Cubic TaV3Pd2C from first principles

The starting structure is that of Ta4Ni2C (Fd-3m), with the Ta on one of its sites replaced by V, and Ni replaced by Pd.

VASP relaxed the atoms and the lattice in PBE, with PBE PAW potentials (C, V_pv, Pd, Ta_pv), a 520 eV cutoff, Gaussian smearing of 0.1 eV and 4×4×4 k-points along the computed cell's own vectors. The spins are collinear and spin–orbit coupling is left out, so no moment has an orbital part. An atom's moment is the part within a sphere round it, so the atoms' moments needn't add up to the cell's. In a test, a search of spin orders like the one below ended with antiparallel spins for three in four known antiferromagnets, and with parallel ones for seven in eight ferromagnets.

Computing times, on virtual CPUs of a shared Intel Xeon server
Method | k-points | Work | Runs | Total CPU time
PBE (VASP) | 4×4×4 | 1 cell of 28 atoms, relaxed | 4 | 15 h
A total includes any relaxation, mostly from another method's geometry, and further runs for band edges, spin states, other properties or references, whose cells and meshes can differ.

The PBE formation energy is against the pure elements, each relaxed by the same method, and has no fitted corrections. In a test on known compounds, such values lay typically 0.05 eV per atom from measured enthalpies, and over 0.18 in one case of ten. It doesn't show whether the crystal is stable against other compounds.

The crystal is cubic (Fd-3m). Its 28-atom cell in extended XYZ format, in Å:
28
Lattice="0 5.7995 5.7995 5.7995 0 5.7995 5.7995 5.7995 0" pbc="T T T"
C 1.45 1.45 1.45
C 4.35 4.35 1.45
C 1.45 4.35 4.35
C 4.35 1.45 4.35
V 0.921 2.9 2.9
V 4.878 2.9 2.9
V 2.9 0.921 2.9
V 2.9 2.9 0.921
V 2.9 4.878 2.9
V 2.9 2.9 4.878
V 5.8 1.979 5.8
V 5.8 9.62 5.8
V 1.979 5.8 5.8
V 5.8 5.8 1.979
V 9.62 5.8 5.8
V 5.8 5.8 9.62
Pd 9.717 9.717 9.717
Pd 7.682 7.682 9.717
Pd 9.717 7.682 7.682
Pd 7.682 9.717 7.682
Pd 4.782 4.782 4.782
Pd 6.817 6.817 4.782
Pd 6.817 4.782 6.817
Pd 4.782 6.817 6.817
Ta 7.249 7.249 7.249
Ta 4.35 4.35 7.249
Ta 7.249 4.35 4.35
Ta 4.35 7.249 4.35

Spin moments in μB, in the same order of atoms:
PBE: 0.00 0.00 0.00 0.00 0.00 0.00 0.00 0.00 0.00 0.00 0.00 0.00 0.00 0.00 0.00 0.00 0.00 0.00 0.00 0.00 0.00 0.00 0.00 0.00 0.00 0.00 0.00 0.00

Net spin moment of the 28-atom cell: PBE gives 0.00 μB
Formation energy: PBE gives −0.187 eV/atom
Volume: PBE gives 13.93 Å³ per atom

In PBE the state given has no atom with a moment of 0.1 μB or more, and no gap or one of under 0.1 eV. Its spins started with sizes of 2.5 μB on V. The crystal was first relaxed from a start with parallel spins, and two other patterns of signs were then tried at that geometry. The first state is the one given. The nearest other had antiparallel spins that cancel, and lay within 1 meV per atom of V of it, above or below. So small a difference leaves the true order open. The relaxation kept the symmetry of the atoms and their starting spins. Any distortions of under 0.02 Å were then averaged out.